Relaxed structures: YGa2N3

One point defect at a time was put into YGa2N3: Ga vacancy (site 1 of 2); Y vacancy; N interstitial. The perfect cell has 24 atoms. Its lattice was held, and the atoms relaxed.

A neutral Ga vacancy (site 1 of 2) in YGa2N3 (P3m1), 24-atom cell, spin-polarized, relaxed in r2SCAN:
{"group": "P3m1", "cell": {"a": 6.694, "c": 8.361}, "sites": [["Ga", "1c", "2/3", "1/3", 0.6468], ["Ga", "3d", 0.171, 0.3421, 0.6542], ["Ga", "3d", 0.3379, 0.1689, 0.3419], ["N", "1a", 0, 0, 0.7222], ["N", "1b", "1/3", "2/3", 0.0829], ["N", "1c", "2/3", "1/3", 0.4149], ["N", "3d", 0.1427, 0.2854, 0.4291], ["N", "3d", 0.3289, 0.1644, 0.1161], ["N", "3d", 0.5009, 0.0017, 0.7205], ["Y", "1a", 0, 0, 0.0027], ["Y", "3d", 0.5013, 0.0026, 0.0002]]}

A neutral Ga vacancy (site 1 of 2) in YGa2N3 (P3m1), 24-atom cell, spin-polarized, relaxed in PBE:
{"group": "P3m1", "cell": {"a": 6.763, "c": 8.418}, "sites": [["Ga", "1b", "1/3", "2/3", 0.6472], ["Ga", "3d", 0.0034, 0.5017, 0.342], ["Ga", "3d", 0.3247, 0.1623, 0.6543], ["N", "1a", 0, 0, 0.0799], ["N", "1b", "1/3", "2/3", 0.4144], ["N", "1c", "2/3", "1/3", 0.7254], ["N", "3d", 0.1676, 0.3351, 0.7222], ["N", "3d", 0.3814, 0.1907, 0.4289], ["N", "3d", 0.5022, 0.0045, 0.1142], ["Y", "1c", "2/3", "1/3", 0.0031], ["Y", "3d", 0.1679, 0.3359, 0.0003]]}

A neutral Y vacancy in YGa2N3 (P3m1), 24-atom cell, spin-polarized, relaxed in r2SCAN:
23
Lattice="3.3469 -5.7969 0 -6.6937 0 0 0 0 -8.3613" pbc="T T T"
Y -2.067 -3.929 -8.294
Y 1.35 -2.394 -8.332
Y -1.793 -0.336 -8.135
N 3.229 -5.765 -6.194
N -0.02 -5.796 -6.105
N -1.758 -2.904 -6.128
N 1.596 -2.868 -6.092
Ga -0.036 -3.875 -5.469
Ga -3.444 -3.831 -5.459
Ga -5.119 -0.915 -5.522
Ga -1.738 -0.962 -5.346
N -5.198 -0.98 -3.551
N -0.024 -3.86 -3.455
N -3.313 -3.761 -3.46
N -1.752 -0.847 -3.405
Ga -1.66 -4.908 -2.956
Ga -3.471 -1.773 -2.937
Ga 1.742 -4.644 -2.728
Ga -0.263 -1.985 -2.747
N -3.756 -1.01 -1.057
N -1.114 -5.667 -0.971
N 2.221 -4.292 -0.815
N -0.729 -2.206 -0.817

A neutral Y vacancy in YGa2N3 (P3m1), 24-atom cell, spin-polarized, relaxed in PBE:
23
Lattice="3.3817 -5.8573 0 -6.7634 0 0 0 0 -8.4181" pbc="T T T"
Y -2.052 -3.958 -8.359
Y 1.383 -2.439 -8.398
Y -1.773 -0.339 -8.185
N 3.247 -5.834 -6.245
N -1.784 -2.947 -6.189
N 1.603 -2.896 -6.155
N -3.401 -0.001 -6.158
Ga -5.178 -0.924 -5.569
Ga -3.49 -3.876 -5.512
Ga -0.04 -3.921 -5.514
Ga -1.769 -0.979 -5.381
N -5.256 -0.984 -3.573
N -0.029 -3.897 -3.478
N -3.362 -3.798 -3.491
N -1.776 -0.862 -3.419
Ga -1.69 -4.951 -2.973
Ga -3.518 -1.789 -2.951
Ga -0.268 -2.007 -2.757
Ga 1.756 -4.691 -2.744
N -3.795 -0.996 -1.036
N -1.117 -5.72 -0.95
N 2.247 -4.34 -0.813
N -0.718 -2.225 -0.801

A neutral N interstitial in YGa2N3 (P3m1), 24-atom cell, spin-polarized, relaxed in r2SCAN:
25
Lattice="3.3469 -5.7969 0 -6.6937 0 0 0 0 -8.3613" pbc="T T T"
Y -3.409 -0.149 -8.288
Y -0.026 -0.149 -8.288
N -5.065 -1.908 -6.689
N 1.629 -3.237 -6.342
N -3.422 -5.649 -5.984
N -0.014 -5.649 -5.984
N -1.718 -2.8 -6.039
Ga -3.35 -3.83 -5.4
Ga -0.086 -3.83 -5.4
Ga -1.718 -0.864 -5.425
Ga -5.065 -0.583 -5.346
N -3.401 -3.836 -3.468
N -0.035 -3.836 -3.468
N -1.718 -0.956 -3.518
N -5.065 -0.942 -3.47
Ga 1.629 -4.88 -2.879
Ga -3.361 -1.905 -2.907
Ga -0.075 -1.905 -2.907
Ga -1.718 -4.807 -2.816
N 1.629 -5.097 -0.979
N -3.323 -2.018 -1.018
N -0.113 -2.018 -1.018
N -1.718 -4.947 -0.906
Y 1.629 -3.037 -0.299
Y -1.718 -2.989 -0.003

A neutral N interstitial in YGa2N3 (P3m1), 24-atom cell, spin-polarized, relaxed in PBE:
25
Lattice="3.3817 -5.8573 0 -6.7634 0 0 0 0 -8.4181" pbc="T T T"
Y -3.443 -0.143 -8.353
Y -0.028 -0.143 -8.353
N -5.117 -1.938 -6.736
N 1.646 -3.264 -6.39
N -1.736 -2.838 -6.095
N -3.458 -5.715 -6.043
N -0.013 -5.715 -6.043
Ga -1.736 -0.882 -5.469
Ga -3.38 -3.881 -5.441
Ga -0.092 -3.881 -5.441
Ga -5.117 -0.596 -5.389
N -3.436 -3.877 -3.489
N -0.036 -3.877 -3.489
N -1.736 -0.965 -3.541
N -5.117 -0.95 -3.49
Ga 1.646 -4.93 -2.89
Ga -3.396 -1.926 -2.92
Ga -0.076 -1.926 -2.92
Ga -1.736 -4.858 -2.828
N 1.646 -5.135 -0.969
N -3.359 -2.034 -1.012
N -0.112 -2.034 -1.012
N -1.736 -4.991 -0.896
Y 1.646 -3.056 -0.296
Y -1.736 -3.013 -0.008
